Computed properties of W6Se3S (Amm2)

This crystal was derived from Nb3S2 (I4/mmm) by replacing Nb by W, then replacing 75% of the S by Se in an ordered pattern.

r2SCAN+rVV10: meta-GGA DFT (our DFT code), gave the structure
HSE06: hybrid DFT (our DFT code), at the r2SCAN+rVV10 geometry
rVV10: plane-wave DFT (our DFT code), relaxed for itself
HISS: hybrid DFT (our DFT code), at the r2SCAN+rVV10 geometry

Computing times, on virtual CPUs of a shared AMD EPYC server
Method | k-points | One run
r2SCAN+rVV10 (our DFT code) | 7×7×7 | 3.1 min on 1 CPU
r2SCAN+rVV10 (VASP) | 7×7×7 | not given
rVV10 (our DFT code) | 7×7×7 | 2.2 min on 1 CPU
OFR2 (VASP) | 7×7×7 | not given
HISS (our DFT code) | 7×7×7 | 3.3 min on 12 CPUs
HSE06 (our DFT code) | 7×7×7 | 3.5 min on 12 CPUs
One run is the wall time to compute the 10-atom cell from scratch, at fixed geometry with those k-points, plus any analysis of its bands, orbitals and charges, which differs between methods.

A machine-learned potential finds that this structure, once disturbed, distorts and gains at least 31 meV per atom. The formation energy's elemental references include the S8 molecule. HSE06 tends to make a metal's bands too wide and its moments too large, so a GGA is often nearer to measurement. HISS tends to make a metal's bands too wide and its moments too large, so a GGA is often nearer to measurement. HISS is a doubly range-separated hybrid on PBE, with exact exchange only at middle range. The density of states is a broadened average over interpolated bands, and can be 20% or more from the value at the Fermi level itself.

data_W6Se3S
_symmetry_space_group_name_H-M 'Amm2'
_symmetry_Int_Tables_number 38
_cell_length_a 4.269
_cell_length_b 4.27
_cell_length_c 19.268
_cell_angle_alpha 90
_cell_angle_beta 90
_cell_angle_gamma 90
loop_
_atom_site_label
_atom_site_fract_x
_atom_site_fract_y
_atom_site_fract_z
Se1 0 0 0.1779
S1 0.5 0 0.6576
Se2 0.5 0 0.3274
Se3 0 0 0.8297
W1 0 0 0.0014
W2 0.5 0 0.5007
W3 0 0 0.4061
W4 0.5 0 0.904
W5 0.5 0 0.097
W6 0 0 0.5983

Property | Method and value
Formation energy (eV/atom) | r2SCAN+rVV10 gives 0.115, rVV10 gives 0.139
Volume per atom (Å³) | r2SCAN+rVV10 gives 17.57, rVV10 gives 18.32
Density of states within 0.4 eV of E_F (states/eV per atom) | r2SCAN+rVV10 gives 0.76, HSE06 gives 0.66, rVV10 gives 0.84, HISS gives 0.65

It has no band gap in r2SCAN+rVV10, and the states at the Fermi level are mainly W d. It has none in HISS or HSE06 either.

In r2SCAN+rVV10 it is unstable against its elements.